Ta3MoSe8 (Cm)

The starting structure is that of Ta3MoS8 (Cm), with S replaced by Se.

How was it computed?
We optimised the atoms and lattice with plane-wave r2SCAN+D3(BJ) in VASP, keeping the symmetry. We then ran optB88-vdW (VASP) on the result. For comparison we relaxed it with rev-vdW-DF2 (Quantum ESPRESSO).

Computing times, on virtual CPUs of a shared Intel Xeon server
Method | k-points | One run
r2SCAN+D3(BJ) (VASP) | 9×5×9 | not given
rev-vdW-DF2 (Quantum ESPRESSO) | 9×5×9 | 7.9 min on 16 CPUs
optB88-vdW (VASP) | 9×5×9 | not given
r2SCAN (VASP) | 9×5×9 | not given
One run is the wall time to compute the 12-atom cell from scratch, at fixed geometry with those k-points, plus any analysis of its bands, orbitals and charges, which differs between methods.

The density of states is a broadened average over interpolated bands, and can be 20% or more from the value at the Fermi level itself.

Where are the atoms?
The crystal is monoclinic (Cm). Its primitive cell in extended XYZ format, in Å:
12
Lattice="0 3.4172 0 -0.4487 0 5.9193 12.8417 -1.7086 -0.0124" pbc="T T T"
Se 4.429 1.709 5.275
Se 11.051 1.709 3.813
Se 4.686 0 2.353
Se 11.209 0 0.868
Se 7.663 1.709 3.554
Se 1.384 0 2.101
Se 7.944 0 0.622
Se 1.2 1.709 5.031
Mo 2.889 0 4.167
Ta 9.429 0 2.768
Ta 3.112 1.709 1.251
Ta 9.21 1.709 5.611

What does the calculation predict?
Property | Method and value
Formation energy (eV/atom) | r2SCAN+D3(BJ) gives −0.875, rev-vdW-DF2 gives −0.774
Density of states within 0.4 eV of E_F (states/eV per atom) | r2SCAN+D3(BJ) gives 0.53, rev-vdW-DF2 gives 0.61, optB88-vdW gives 0.60